Orthorhombic FeCoSeTe from first principles

The starting structure is that of FeSe (P4/nmm), with 1/2 of the Fe replaced by Co and 1/2 of the Se replaced by Te in one ordered arrangement.

We optimised the atoms and lattice with plane-wave rev-vdW-DF2 in VASP, keeping the symmetry.

Computing times, on virtual CPUs of a shared server
Method | k-points | One run
rev-vdW-DF2 (VASP) | 10×10×6 | 87 s on 2 CPUs
One run is the wall time to compute the 4-atom cell from scratch, at fixed geometry with those k-points, plus any analysis of its bands, orbitals and charges, which differs between methods.

The density of states is a broadened average over interpolated bands, and can be 20% or more from the value at the Fermi level itself. The properties listed below are for a state with no moment on Co or Fe. The Fermi velocity is from interpolated bands, which at times puts it 10 to 20% too low. The k-mesh alone can make changes of about 3% in the density of states, so its trend here is hardly resolved.

The crystal is orthorhombic (Pmm2). Its primitive cell in extended XYZ format, in Å:
4
Lattice="3.7156 0 0 0 3.7229 0 0 0 5.6534" pbc="T T T"
Fe 0 0 0.074
Co 1.858 1.861 0.068
Se 1.858 0 1.411
Te 0 1.861 4.101

Formation energy (eV/atom): rev-vdW-DF2 gives −0.180
Volume per atom (Å³): rev-vdW-DF2 gives 19.55
Density of states at E_F (states/eV per atom): rev-vdW-DF2 gives 0.55
Mean Fermi velocity (10⁵ m/s): rev-vdW-DF2 gives 3.2

It has no band gap in rev-vdW-DF2, and the states at the Fermi level are mainly Fe d and Co d.